Monoclinic Ta2Re2S5Se3 from first principles

Ta2Re2S5Se3 was modelled from Ta2Mo2S5Se3 (Pm; itself made from MoS2 by substitution) by replacing Mo by Re.

The geometry is from PBE+D3(BJ) (VASP, 450 eV cutoff) under symmetry constraints.

Computing times, on virtual CPUs of a shared server
Method | k-points | One run
PBE+D3(BJ) (VASP) | 6×10×3 | 2.5 min on 6 CPUs
One run is the wall time to compute the 12-atom cell from scratch, at fixed geometry with those k-points, plus any analysis of its bands, orbitals and charges, which differs between methods.

Spin-orbit coupling is left out of the properties listed below, though the crystal holds Re. The formation energy's elemental references include the S8 molecule. In PBE+D3(BJ), the conduction edge lies off the points of symmetry and was only roughly located, which at times puts the electron mass 10% or more off.

data_Ta2Re2S5Se3
_symmetry_space_group_name_H-M 'Pm'
_symmetry_Int_Tables_number 6
_cell_length_a 5.583
_cell_length_b 3.226
_cell_length_c 12.396
_cell_angle_alpha 90
_cell_angle_beta 90.08
_cell_angle_gamma 90
loop_
_atom_site_label
_atom_site_fract_x
_atom_site_fract_y
_atom_site_fract_z
S1 0.1719 0.5 0.3681
S2 0.8419 0.5 0.8858
S3 0.1738 0.5 0.1182
S4 0.3269 0 0.8823
S5 0.6573 0 0.1175
Se1 0.8405 0.5 0.6184
Se2 0.3281 0 0.6207
Se3 0.6594 0 0.3839
Re1 0.1654 0.5 0.7586
Re2 0.3318 0 0.244
Ta1 0.8368 0.5 0.2427
Ta2 0.6662 0 0.7598

Property | PBE+D3(BJ)
Band gap (eV) | 0.53
Formation energy (eV/atom) | −0.866
Volume per atom (Å³) | 18.60
Harmonic-mean electron mass (m_e) | 0.652
Harmonic-mean hole mass (m_e) | 1.00

In PBE+D3(BJ) the gap is indirect; the valence edge is mainly Re d, S p and Ta d; the conduction edge is mainly Re d.